Relaxed structures: InSe

A uniaxial stress strained InSe along [11-20]. Positive strain is tensile. The atoms and the rest of the lattice relaxed, so that the only stress is the imposed one.

InSe (R3m), -2% uniaxial strain along [11-20], relaxed in PBE+D3(BJ) (VASP):
{"group": "Cm", "cell": {"a": 7.033, "b": 3.957, "c": 8.654, "beta": 105.28}, "sites": [["In", "2a", 0.0002, 0, 0.0011], ["In", "2a", 0.1088, 0, 0.3355], ["Se", "2a", 0.1195, 0.5, 0.8452], ["Se", "2a", 0.3292, 0.5, 0.4913]]}

InSe (R3m), -1% uniaxial strain along [11-20], relaxed in PBE+D3(BJ) (VASP):
{"group": "Cm", "cell": {"a": 7.014, "b": 3.998, "c": 8.64, "beta": 105.5}, "sites": [["In", "2a", 0.0002, 0, 0.0006], ["In", "2a", 0.1104, 0, 0.336], ["Se", "2a", 0.1173, 0.5, 0.8452], ["Se", "2a", 0.3298, 0.5, 0.4913]]}

InSe (R3m), +1% uniaxial strain along [11-20], relaxed in PBE+D3(BJ) (VASP):
{"group": "Cm", "cell": {"a": 6.974, "b": 4.078, "c": 8.61, "beta": 105.89}, "sites": [["In", "2a", 0.1139, 0, 0.3371], ["In", "2a", 0.5, 0.5, 0.9996], ["Se", "2a", 0.1129, 0.5, 0.8454], ["Se", "2a", 0.331, 0.5, 0.4911]]}

InSe (R3m), +2% uniaxial strain along [11-20], relaxed in PBE+D3(BJ) (VASP):
{"group": "Cm", "cell": {"a": 6.954, "b": 4.119, "c": 8.595, "beta": 106.14}, "sites": [["In", "2a", 0.1157, 0, 0.3376], ["In", "2a", 0.4998, 0.5, 0.999], ["Se", "2a", 0.1104, 0.5, 0.8454], ["Se", "2a", 0.3318, 0.5, 0.4911]]}

InSe (R3m), +2% uniaxial strain along [11-20], other dimensions held, relaxed in PBE+D3(BJ) (VASP):
{"group": "Cm", "cell": {"a": 6.994, "b": 4.119, "c": 8.626, "beta": 105.68}, "sites": [["In", "2a", 0.3859, 0.5, 0.6631], ["In", "2a", 0.4995, 0.5, 0.0003], ["Se", "2a", 0.1708, 0, 0.5109], ["Se", "2a", 0.3861, 0, 0.1526]]}
